Relaxed structures: Ge3Si3N8

One point defect at a time was put into Ge3Si3N8: Si vacancy (site 2 of 3); Ge vacancy (site 2 of 3). The perfect cell has 42 atoms. Its lattice was held, and the atoms relaxed.

A neutral Si vacancy (site 2 of 3) in Ge3Si3N8 (Pm), 42-atom cell, spin-polarized, relaxed in PBE:
41
Lattice="-3.9263 0 6.8225 7.9008 0 0.0278 0 9.0496 0" pbc="T T T"
N 5.416 3.017 0.156
N 5.458 6.036 0.163
N 5.458 9.047 0.163
Ge 5.38 1.501 1.175
Ge 5.38 4.532 1.175
Ge 5.319 7.541 1.194
Si 2.307 1.512 1.524
Si 2.307 4.521 1.524
N 1.397 0.113 1.88
N 1.397 5.92 1.88
N 1.538 3.017 1.977
N 3.891 1.425 2.284
N -1.093 1.517 2.299
N -1.093 4.516 2.299
N 3.891 4.608 2.284
N -1.109 7.541 2.317
N 3.852 7.541 2.334
Ge -0.148 3.017 2.765
Ge -0.178 6.041 2.79
Ge -0.178 9.042 2.79
Ge 4.174 1.504 4.133
Ge 4.174 4.529 4.133
Ge 4.193 7.541 4.168
N 0.034 0.038 4.631
N 0.025 3.017 4.612
N 0.034 5.995 4.631
N 5.059 0.019 4.741
N 5.08 3.017 4.668
N 5.059 6.014 4.741
N 2.441 1.512 4.81
N 2.441 4.521 4.81
N 2.439 7.541 4.821
Si 1.635 3.017 5.249
Si 1.647 6.036 5.262
Si 1.647 9.046 5.262
Si -1.377 0.008 5.672
Si -1.378 3.017 5.65
Si -1.377 6.025 5.672
N -1.215 7.541 6.457
N -1.385 1.528 6.602
N -1.385 4.505 6.602

A neutral Ge vacancy (site 2 of 3) in Ge3Si3N8 (Pm), 42-atom cell, spin-polarized, relaxed in PBE:
41
Lattice="-3.9263 0 6.8225 7.9008 0 0.0278 0 9.0496 0" pbc="T T T"
N 5.558 0 0.127
N 5.47 3.015 0.13
N 5.47 6.035 0.13
Ge 5.445 1.508 1.186
Ge 5.417 4.525 1.168
Ge 5.445 7.541 1.186
Si 2.296 1.495 1.542
Si 2.295 4.525 1.536
Si 2.296 7.555 1.542
N 1.612 0 2.032
N 1.5 3.011 1.984
N 1.5 6.039 1.984
N 3.909 1.513 2.231
N 3.9 4.525 2.232
N 3.909 7.536 2.231
N -1.047 4.525 2.294
N -1.179 1.451 2.462
N -1.179 7.598 2.462
Ge -0.189 2.95 2.774
Ge -0.189 6.1 2.774
Ge 4.197 1.51 4.064
Ge 4.175 4.525 4.066
Ge 4.197 7.54 4.064
N 0.017 2.989 4.634
N 0.017 6.06 4.634
N 5.001 0 4.736
N 2.451 1.52 4.749
N 5.076 3.023 4.651
N 5.076 6.026 4.651
N 2.451 7.529 4.749
N 0.014 0 4.824
N 2.433 4.525 4.754
Si 1.703 0 5.202
Si 1.651 3.013 5.231
Si 1.651 6.037 5.231
Si -1.486 0 5.702
Si -1.406 3.02 5.653
Si -1.406 6.03 5.653
N -1.478 1.527 6.604
N -1.433 4.525 6.599
N -1.478 7.523 6.604
